Relaxed structures: In2AsSb

Films of In2AsSb with (11-20) faces were cut to different thicknesses. Each has the bulk's composition, and bare surfaces. Indices refer to the conventional cell of the ordered crystal (R-3m). On the cubic axes of the simpler crystal in which As and Sb aren't told apart, (11-20) is of the type {110}. The in-plane lattice was held at the bulk's, and all atoms relaxed.

In2AsSb (R-3m), relaxed in PBE (VASP):
{"group": "R-3m", "cell": {"a": 4.125, "c": 21.488}, "sites": [["As", "3b", 0, 0, 0.5], ["In", "6c", 0, 0, 0.2413], ["Sb", "3a", 0, 0, 0]]}

The (11-20) surface of In2AsSb (R-3m), 4.1 Å film, relaxed in PBE (VASP):
8
Lattice="7.5481 0 0 -2.2546 6.7801 0 0 0 15.0628" pbc="T T F"
Sb -1.127 3.39 6.124
As 3.774 0 6.406
In 1.398 1.645 7.062
In 3.895 5.135 7.062
In 5.023 1.745 8.001
In 0.271 5.036 8.001
As 2.647 3.39 8.657
Sb 0 0 8.939

The (11-20) surface of In2AsSb (R-3m), 6.2 Å film, relaxed in PBE (VASP):
12
Lattice="7.5481 0 0 -2.2546 6.7801 0 0 0 17.1255" pbc="T T F"
As 3.774 0 6.359
In 1.495 1.727 6.634
In 3.798 5.053 6.634
Sb -1.127 3.39 7.069
Sb 0 0 8.563
In 4.657 1.376 8.563
As 2.647 3.39 8.563
In 0.636 5.404 8.563
Sb -1.127 3.39 10.057
In 1.495 1.727 10.491
In 3.798 5.053 10.491
As 3.774 0 10.766

The (11-20) surface of In2AsSb (R-3m), 8.3 Å film, relaxed in PBE (VASP):
16
Lattice="7.5481 0 0 -2.2546 6.7801 0 0 0 19.1883" pbc="T T F"
As 3.774 0 6.442
Sb -1.127 3.39 6.366
In 1.461 1.705 6.746
In 3.832 5.076 6.746
In 4.925 1.67 8.266
In 0.369 5.11 8.266
As 2.647 3.39 8.625
Sb 0 0 8.716
Sb -1.127 3.39 10.473
As 3.774 0 10.563
In 1.496 1.72 10.923
In 3.797 5.06 10.923
In 4.959 1.686 12.442
In 0.334 5.095 12.442
As 2.647 3.39 12.746
Sb 0 0 12.822
